Relaxed structures: In6AlP2As5

One point defect at a time was put into In6AlP2As5: In-on-P antisite (next to 4 In); In vacancy (site 4 of 6). The perfect cell has 42 atoms. Its lattice was held, and the atoms relaxed.

In6AlP2As5 (Cm), relaxed in r2SCAN+D3(BJ)-ATM:
{"group": "Cm", "cell": {"a": 7.308, "b": 4.219, "c": 24.235, "beta": 95.77}, "sites": [["Al", "2a", 0.0346, 0, 0.1039], ["As", "2a", 0.072, 0.5, 0.716], ["As", "2a", 0.143, 0, 0.4288], ["As", "2a", 0.2111, 0.5, 0.1333], ["As", "2a", 0.2877, 0, 0.8632], ["As", "2a", 0.4271, 0, 0.2815], ["In", "2a", 0.1083, 0.5, 0.8248], ["In", "2a", 0.1792, 0, 0.5378], ["In", "2a", 0.2476, 0.5, 0.2429], ["In", "2a", 0.324, 0, 0.9721], ["In", "2a", 0.3925, 0.5, 0.6775], ["In", "2a", 0.4635, 0, 0.3904], ["P", "2a", 0.0021, 0, 0.0061], ["P", "2a", 0.3572, 0.5, 0.5718]]}

A neutral In-on-P antisite (next to 4 In) in In6AlP2As5 (Cm), 42-atom cell, spin-polarized, relaxed in r2SCAN:
42
Lattice="-6.3511 -3.6668 0 -6.3511 3.6668 0 -2.117 -1.2223 -24.2189" pbc="T T T"
P -10.584 -1.223 -24.063
P -6.351 -1.221 -24.063
P -2.118 -1.223 -24.05
Al -10.583 -1.224 -21.709
Al -6.351 -1.22 -21.709
Al -2.119 -1.224 -21.7
As -6.35 -3.666 -21.021
As -8.468 -0.001 -21.002
As -4.235 0 -21.002
In -6.351 -3.666 -18.387
In -8.469 -0.002 -18.36
In -4.236 0 -18.36
As -8.461 -2.45 -17.453
As -4.242 -2.449 -17.453
As -6.352 1.231 -17.453
In -8.451 -2.456 -14.829
In -4.254 -2.456 -14.829
In -6.353 1.243 -14.829
As -10.563 -1.237 -13.907
As -6.353 -1.196 -13.907
As -2.142 -1.237 -13.908
In -10.469 -1.289 -11.278
In -2.232 -1.289 -11.279
In -6.351 -1.088 -11.278
P -8.468 0 -10.367
P -4.234 0 -10.367
In -6.351 -3.667 -10.32
In -8.467 0 -7.796
In -4.233 0.001 -7.796
In -6.35 -3.666 -7.584
As -8.505 -2.422 -6.802
As -4.195 -2.422 -6.802
As -6.35 1.18 -6.802
In -8.495 -2.429 -4.181
In -4.206 -2.428 -4.181
In -6.35 1.191 -4.181
As -10.606 -1.209 -3.27
As -6.35 -1.247 -3.27
As -2.095 -1.209 -3.27
In -10.589 -1.219 -0.648
In -6.35 -1.227 -0.648
In -2.113 -1.22 -0.647

A neutral In-on-P antisite (next to 4 In) in In6AlP2As5 (Cm), 42-atom cell, spin-polarized, relaxed in PBEsol:
42
Lattice="-6.33 -3.6547 0.0001 -6.33 3.6546 0 -2.1098 -1.2181 -24.1143" pbc="T T T"
P -10.548 -1.218 -23.966
P -6.329 -1.216 -23.966
P -2.11 -1.218 -23.95
Al -10.547 -1.22 -21.614
Al -6.33 -1.215 -21.614
Al -2.113 -1.22 -21.603
As -6.329 -3.654 -20.938
As -8.44 -0.002 -20.915
As -4.222 0.001 -20.915
In -6.329 -3.654 -18.316
In -8.441 -0.002 -18.285
In -4.222 0 -18.285
As -8.432 -2.443 -17.382
As -4.228 -2.441 -17.381
As -6.332 1.228 -17.382
In -8.422 -2.449 -14.77
In -4.243 -2.45 -14.77
In -6.332 1.241 -14.77
As -2.136 -1.233 -13.85
As -10.529 -1.233 -13.847
As -6.333 -1.192 -13.847
In -10.433 -1.288 -11.234
In -2.226 -1.285 -11.237
In -6.332 -1.082 -11.234
In -6.33 -3.655 -10.259
P -8.441 0.001 -10.32
P -4.22 -0.002 -10.32
In -8.439 0.001 -7.76
In -4.219 0.001 -7.76
In -6.327 -3.653 -7.543
As -8.476 -2.414 -6.77
As -4.18 -2.413 -6.769
As -6.328 1.176 -6.771
In -8.469 -2.419 -4.157
In -4.188 -2.418 -4.156
In -6.329 1.184 -4.157
As -10.574 -1.203 -3.253
As -6.329 -1.246 -3.253
As -2.084 -1.203 -3.252
In -10.554 -1.215 -0.639
In -6.329 -1.223 -0.639
In -2.105 -1.215 -0.638

A neutral In-on-P antisite (next to 4 In) in In6AlP2As5 (Cm), 42-atom cell, spin-polarized, relaxed in r2SCAN+D3(BJ)-ATM:
42
Lattice="-6.3287 -3.6539 0 -6.3287 3.6539 0 -2.1096 -1.218 -24.1118" pbc="T T T"
P -10.546 -1.218 -23.958
P -6.328 -1.216 -23.958
P -2.11 -1.218 -23.945
Al -10.546 -1.219 -21.611
Al -6.329 -1.215 -21.611
Al -2.112 -1.219 -21.601
As -6.328 -3.653 -20.931
As -8.439 -0.001 -20.911
As -4.22 0.001 -20.911
In -6.328 -3.653 -18.306
In -8.439 -0.001 -18.278
In -4.221 0 -18.278
As -8.431 -2.442 -17.375
As -4.226 -2.44 -17.375
As -6.33 1.227 -17.375
In -8.421 -2.447 -14.761
In -4.239 -2.447 -14.761
In -6.33 1.239 -14.761
As -10.526 -1.232 -13.843
As -6.33 -1.192 -13.843
As -2.133 -1.232 -13.843
In -10.432 -1.285 -11.224
In -2.225 -1.284 -11.224
In -6.329 -1.084 -11.224
In -6.328 -3.654 -10.281
P -8.438 0 -10.323
P -4.219 0 -10.323
In -8.437 0 -7.766
In -4.219 0.001 -7.766
In -6.328 -3.653 -7.549
As -8.476 -2.413 -6.775
As -4.18 -2.413 -6.776
As -6.328 1.174 -6.775
In -8.465 -2.42 -4.163
In -4.192 -2.42 -4.164
In -6.328 1.187 -4.163
As -10.569 -1.205 -3.256
As -6.328 -1.243 -3.256
As -2.088 -1.205 -3.256
In -10.551 -1.215 -0.643
In -6.328 -1.223 -0.643
In -2.106 -1.216 -0.643

A neutral In vacancy (site 4 of 6) in In6AlP2As5 (Cm), 42-atom cell, relaxed in r2SCAN:
41
Lattice="-6.3511 -3.6668 0 -6.3511 3.6668 0 -2.117 -1.2223 -24.2189" pbc="T T T"
P -10.586 -1.223 -24.064
P -6.351 -1.221 -24.07
P -8.467 2.444 -24.07
Al -10.585 -1.222 -21.685
Al -6.351 -1.221 -21.693
Al -2.116 -1.222 -21.693
As -6.354 -3.664 -20.955
As -8.464 0.002 -20.955
As -4.233 -0.004 -20.955
In -6.353 -3.665 -18.28
In -8.465 0.002 -18.28
In -4.233 -0.003 -18.28
As -8.478 -2.438 -17.323
As -10.584 1.21 -17.323
As -6.339 1.229 -17.323
In -8.577 -2.381 -14.649
In -10.585 1.096 -14.649
In -6.243 1.284 -14.648
As -6.351 -1.223 -13.826
As -2.117 -1.222 -13.826
As -10.585 -1.222 -13.385
In -6.35 -1.223 -11.159
In -2.117 -1.221 -11.159
P -12.601 -0.058 -10.495
P -8.566 -0.057 -10.495
P -4.234 0.117 -10.495
In -12.693 -0.007 -7.971
In -8.481 -0.008 -7.969
In -4.235 0.012 -7.971
As -8.47 -2.446 -6.951
As -4.236 -2.445 -6.951
As -6.352 1.221 -6.952
In -8.464 -2.447 -4.311
In -4.234 -2.44 -4.311
In -6.356 1.22 -4.312
As -10.585 -1.222 -3.355
As -6.352 -1.222 -3.344
As -2.117 -1.223 -3.344
In -10.584 -1.222 -0.702
In -6.351 -1.222 -0.695
In -8.468 2.444 -0.695

A neutral In vacancy (site 4 of 6) in In6AlP2As5 (Cm), 42-atom cell, relaxed in PBEsol:
41
Lattice="-6.33 -3.6547 0.0001 -6.33 3.6546 0 -2.1098 -1.2181 -24.1143" pbc="T T T"
P -10.551 -1.219 -23.962
P -6.329 -1.216 -23.972
P -8.438 2.436 -23.972
Al -10.55 -1.218 -21.576
Al -6.329 -1.217 -21.59
Al -8.438 2.436 -21.59
As -6.335 -3.65 -20.842
As -8.434 0.004 -20.842
As -4.219 -0.007 -20.842
In -6.335 -3.65 -18.169
In -8.433 0.004 -18.169
In -4.219 -0.007 -18.169
As -8.457 -2.425 -17.196
As -10.549 1.198 -17.196
As -6.311 1.229 -17.197
In -8.602 -2.343 -14.525
In -10.55 1.032 -14.525
In -6.171 1.31 -14.525
As -6.33 -1.219 -13.765
As -2.111 -1.218 -13.765
As -10.551 -1.219 -13.065
In -6.329 -1.219 -11.112
In -2.11 -1.217 -11.112
P -12.513 -0.085 -10.528
P -8.585 -0.084 -10.528
P -4.22 0.169 -10.529
In -12.64 -0.013 -8.002
In -8.464 -0.014 -8
In -4.221 0.024 -8.002
As -8.433 -2.443 -6.969
As -4.222 -2.427 -6.969
As -6.34 1.212 -6.97
In -8.434 -2.44 -4.331
In -4.22 -2.429 -4.331
In -6.336 1.215 -4.332
As -10.549 -1.218 -3.366
As -6.33 -1.218 -3.35
As -8.44 2.436 -3.35
In -10.548 -1.217 -0.711
In -6.331 -1.217 -0.699
In -8.439 2.435 -0.699

A neutral In vacancy (site 4 of 6) in In6AlP2As5 (Cm), 42-atom cell, relaxed in r2SCAN+D3(BJ)-ATM:
41
Lattice="-6.3287 -3.6539 0 -6.3287 3.6539 0 -2.1096 -1.218 -24.1118" pbc="T T T"
P -10.549 -1.218 -23.956
P -6.328 -1.216 -23.964
P -8.437 2.435 -23.964
Al -10.548 -1.218 -21.583
Al -6.329 -1.217 -21.592
Al -8.437 2.435 -21.592
As -6.333 -3.651 -20.858
As -8.434 0.002 -20.858
As -4.219 -0.005 -20.858
In -6.332 -3.651 -18.192
In -8.434 0.002 -18.192
In -4.219 -0.005 -18.192
As -8.451 -2.428 -17.234
As -10.548 1.203 -17.234
As -6.315 1.226 -17.235
In -8.559 -2.367 -14.57
In -10.548 1.079 -14.57
In -6.21 1.286 -14.57
As -6.329 -1.219 -13.766
As -2.111 -1.218 -13.766
As -10.549 -1.219 -13.268
In -6.329 -1.218 -11.11
In -2.109 -1.218 -11.11
P -12.539 -0.068 -10.471
P -8.556 -0.068 -10.47
P -4.219 0.137 -10.471
In -12.642 -0.009 -7.952
In -8.455 -0.01 -7.951
In -4.22 0.018 -7.952
As -8.435 -2.439 -6.932
As -4.22 -2.432 -6.932
As -6.333 1.216 -6.932
In -8.433 -2.439 -4.301
In -4.219 -2.43 -4.301
In -6.333 1.215 -4.301
As -10.547 -1.218 -3.346
As -6.329 -1.217 -3.333
As -2.109 -1.218 -3.333
In -10.547 -1.217 -0.701
In -6.329 -1.217 -0.692
In -8.438 2.435 -0.692
